Relaxed structures: Zr

Films of Zr with (110) faces were cut to different thicknesses. Each has the bulk's composition, and bare surfaces. The in-plane lattice was held at the bulk's, and all atoms relaxed.

Zr (Fm-3m), relaxed in PBEsol+SOC (our DFT code):
{"group": "Fm-3m", "cell": {"a": 4.464}, "sites": [["Zr", "4a", 0, 0, 0]]}

Zr (Fm-3m), relaxed in r2SCAN-L (VASP):
{"group": "Fm-3m", "cell": {"a": 4.538}, "sites": [["Zr", "4a", 0, 0, 0]]}

The (110) surface of Zr (Fm-3m), 4.7 Å film, relaxed in r2SCAN (our DFT code):
3
Lattice="3.2073 0 0 0 4.5358 0 0 0 16.1519" pbc="T T F"
Zr 1.604 2.268 6.587
Zr 0 0 8.076
Zr 1.604 2.268 9.565

The (110) surface of Zr (Fm-3m), 4.7 Å film, relaxed in PBEsol (Quantum ESPRESSO):
3
Lattice="3.1555 0 0 0 4.4625 0 0 0 16.1519" pbc="T T F"
Zr 1.578 2.231 6.607
Zr 0 0 8.076
Zr 1.578 2.231 9.545

The (110) surface of Zr (Fm-3m), 4.7 Å film, relaxed in PBEsol+SOC (our DFT code):
3
Lattice="3.1562 0 0 0 4.4635 0 0 0 16.1519" pbc="T T F"
Zr 1.578 2.232 6.606
Zr 0 0 8.076
Zr 1.578 2.232 9.546

The (110) surface of Zr (Fm-3m), 7.9 Å film, relaxed in r2SCAN (our DFT code):
5
Lattice="3.2073 0 0 0 4.5358 0 0 0 19.3038" pbc="T T F"
Zr 1.604 2.268 6.569
Zr 0 0 8.007
Zr 1.604 2.268 9.652
Zr 0 0 11.297
Zr 1.604 2.268 12.735

The (110) surface of Zr (Fm-3m), 7.9 Å film, relaxed in PBEsol (Quantum ESPRESSO):
5
Lattice="3.1555 0 0 0 4.4625 0 0 0 19.3038" pbc="T T F"
Zr 1.578 2.231 6.616
Zr 0 0 8.019
Zr 1.578 2.231 9.652
Zr 0 0 11.285
Zr 1.578 2.231 12.688

The (110) surface of Zr (Fm-3m), 7.9 Å film, relaxed in PBEsol+SOC (our DFT code):
5
Lattice="3.1562 0 0 0 4.4635 0 0 0 19.3038" pbc="T T F"
Zr 1.578 2.232 6.617
Zr 0 0 8.021
Zr 1.578 2.232 9.652
Zr 0 0 11.283
Zr 1.578 2.232 12.687

The (110) surface of Zr (Fm-3m), 11.0 Å film, relaxed in r2SCAN (our DFT code):
7
Lattice="3.2073 0 0 0 4.5358 0 0 0 22.4558" pbc="T T F"
Zr 1.604 2.268 6.567
Zr 0 0 8.026
Zr 1.604 2.268 9.637
Zr 0 0 11.228
Zr 1.604 2.268 12.819
Zr 0 0 14.43
Zr 1.604 2.268 15.889

The (110) surface of Zr (Fm-3m), 11.0 Å film, relaxed in PBEsol (Quantum ESPRESSO):
7
Lattice="3.1555 0 0 0 4.4625 0 0 0 22.4558" pbc="T T F"
Zr 1.578 2.231 6.639
Zr 0 0 8.073
Zr 1.578 2.231 9.672
Zr 0 0 11.228
Zr 1.578 2.231 12.784
Zr 0 0 14.383
Zr 1.578 2.231 15.817

The (110) surface of Zr (Fm-3m), 11.0 Å film, relaxed in PBEsol+SOC (our DFT code):
7
Lattice="3.1562 0 0 0 4.4635 0 0 0 22.4558" pbc="T T F"
Zr 1.578 2.232 6.638
Zr 0 0 8.071
Zr 1.578 2.232 9.672
Zr 0 0 11.228
Zr 1.578 2.232 12.784
Zr 0 0 14.385
Zr 1.578 2.232 15.817

The (110) surface of Zr (Fm-3m), 14.2 Å film, relaxed in r2SCAN (our DFT code):
9
Lattice="3.2073 0 0 0 4.5358 0 0 0 25.6077" pbc="T T F"
Zr 1.604 2.268 6.533
Zr 0 0 7.97
Zr 1.604 2.268 9.602
Zr 0 0 11.223
Zr 1.604 2.268 12.804
Zr 0 0 14.385
Zr 1.604 2.268 16.006
Zr 0 0 17.638
Zr 1.604 2.268 19.075

The (110) surface of Zr (Fm-3m), 14.2 Å film, relaxed in PBEsol (Quantum ESPRESSO):
9
Lattice="3.1555 0 0 0 4.4625 0 0 0 25.6077" pbc="T T F"
Zr 1.578 2.231 6.633
Zr 0 0 8.04
Zr 1.578 2.231 9.664
Zr 0 0 11.245
Zr 1.578 2.231 12.804
Zr 0 0 14.363
Zr 1.578 2.231 15.943
Zr 0 0 17.568
Zr 1.578 2.231 18.975

The (110) surface of Zr (Fm-3m), 14.2 Å film, relaxed in PBEsol+SOC (our DFT code):
9
Lattice="3.1562 0 0 0 4.4635 0 0 0 25.6077" pbc="T T F"
Zr 1.578 2.232 6.632
Zr 0 0 8.041
Zr 1.578 2.232 9.664
Zr 0 0 11.245
Zr 1.578 2.232 12.804
Zr 0 0 14.363
Zr 1.578 2.232 15.944
Zr 0 0 17.567
Zr 1.578 2.232 18.976
